Computed properties of Zr2SnMo3Se12 (P312)

This crystal was derived from ZrSn2S6 (P-31m; itself made from SnS2 by substitution) by rearranging the Zr and Sn atoms into a pattern of space group P-31c, then replacing S by Se, then replacing 75% of the Sn by Mo in an ordered pattern.

rev-vdW-DF2: plane-wave DFT (VASP), gave the structure
r2SCAN+rVV10: meta-GGA DFT (VASP), at the rev-vdW-DF2 geometry

Computing times, on virtual CPUs of a shared AMD EPYC server
Method | k-points | One run
rev-vdW-DF2 (VASP) | 6×6×3 | 5.7 min on 16 CPUs
r2SCAN+rVV10 (VASP) | 6×6×3 | 59 min on 8 CPUs
One run is the wall time to compute the 18-atom cell from scratch, at fixed geometry with those k-points, plus any analysis of its bands, orbitals and charges, which differs between methods.

A machine-learned potential finds that this structure, once disturbed, distorts and gains at least 36 meV per atom. The density of states is a broadened average over interpolated bands, and can be 20% or more from the value at the Fermi level itself. The spins were started parallel, and another order may lie lower.

The crystal is trigonal (P312). Its primitive cell in extended XYZ format, in Å:
18
Lattice="6.2469 0 0 -3.1234 5.41 0 0 0 12.0765" pbc="T T T"
Se 1.968 3.643 1.64
Se 2.042 3.66 7.639
Se -2.049 3.66 4.437
Se -1.974 3.643 10.437
Se -1.025 5.287 1.64
Se -1.077 5.343 7.639
Se 1.071 5.343 4.437
Se 1.018 5.287 10.437
Se -0.953 1.873 1.64
Se -0.975 1.8 7.639
Se 0.968 1.8 4.437
Se 0.946 1.873 10.437
Zr 3.12 5.404 0
Zr 3.12 1.798 6.038
Mo 3.12 5.404 6.038
Mo -0.003 3.601 0
Mo -0.003 3.601 6.038
Sn 3.12 1.798 0

Property | Method and value
Formation energy (eV/atom) | rev-vdW-DF2 gives −0.629
Spin moment per atom (μB) | rev-vdW-DF2 gives 0.04, r2SCAN+rVV10 gives 0.33
Volume per atom (Å³) | rev-vdW-DF2 gives 22.67
Density of states within 0.4 eV of E_F (states/eV per atom) | rev-vdW-DF2 gives 0.63, r2SCAN+rVV10 gives 0.44

It has no band gap in rev-vdW-DF2, and the states at the Fermi level are mainly Mo d and Se p. The hybrid HSE06 in the program VASP has no result, as it failed a test of convergence.